Crystal record: KTlCa2Br6 (R3)

KTlCa2Br6 was built from KTlPb2Br6 (R3) by replacing Pb by Ca.

The geometry is from HSE06 (VASP, 520 eV cutoff) under symmetry constraints. Values from r2SCAN (VASP) and the machine-learned potential PET-OMAD-S follow a separate relaxation.

Computing times, on virtual CPUs of a shared Intel Xeon server
Method | k-points | One run
HSE06 (VASP) | 2×2×2 | not given
r2SCAN (VASP) | 4×4×4 | not given
SCAN (GPAW) | 4×4×4 | 10 min on 4 CPUs
sX-LDA (VASP) | 2×2×2 | not given
PET-OMAD-S | n/a | under 1 s on 1 CPU
One run is the wall time to compute the 10-atom cell from scratch, at fixed geometry with those k-points, plus any analysis of its bands, orbitals and charges, which differs between methods. Semilocal runs correct the energies, forces and stresses of HSE06 (VASP) and sX-LDA (VASP) for a coarse k-mesh, and a single run's time leaves them out.

Spin-orbit coupling is left out of the properties listed below, though the crystal holds Tl. The formation energy's elemental references include the Br2 molecule. Optical values are for the mean permittivity over polarisations, from direct transitions, broadened by 0.1 eV or more, and lack excitons, local fields and phonons. They have a k-mesh of their own (6×6×6), which can leave them a few per cent off. For HSE06 they come from its own bands, often on a coarser mesh. The onset of absorption is not the band gap. In tests on known crystals, it was typically 23% too low in PBEsol and 8% too low in r2SCAN, but 9% too high with the hybrid HSE06. In tests on transparent crystals, the index at 589 nm was typically 11% too high in PBEsol and 6% too high in r2SCAN, and 3 or 4% off with the hybrid HSE06. The HSE06 k-mesh is coarse, which can put its gap about 0.1 eV off.

data_KTlCa2Br6
_symmetry_space_group_name_H-M 'R3'
_symmetry_Int_Tables_number 146
_cell_length_a 7.904
_cell_length_b 7.904
_cell_length_c 19.842
_cell_angle_alpha 90
_cell_angle_beta 90
_cell_angle_gamma 120
loop_
_atom_site_label
_atom_site_fract_x
_atom_site_fract_y
_atom_site_fract_z
K1 0 0 0.0079
Br1 0.3428 0.2574 0.2123
Br2 0.0108 0.4137 0.0463
Tl1 0 0 0.5069
Ca1 0 0 0.2898
Ca2 0 0 0.7897

K has 6 Br at 3.32 to 3.45 Å; Ca has 6 Br at 2.89 to 2.93 Å; Tl has 6 Br at 3.36 to 3.43 Å.

Property | HSE06 | r2SCAN | PET-OMAD-S
Band gap (eV) | 5.09 | 4.50 | n/a
Formation energy (eV/atom) | −1.951 | −2.094 | −1.851
Volume per atom (Å³) | 35.78 | 35.07 | 33.93
Onset of strong absorption (10 per μm), in eV | 5.48 | 4.97 | n/a
Reflectance at 589 nm (%) | 7.9 | 9.1 | n/a
Refractive index at 589 nm | 1.79 | 1.87 | n/a

In HSE06 the gap is direct; the valence edge is mainly Br p and Tl s; the conduction edge is mainly Tl p.

At 0 K, PET-OMAD-S finds no imaginary vibration in a supercell of 80 atoms.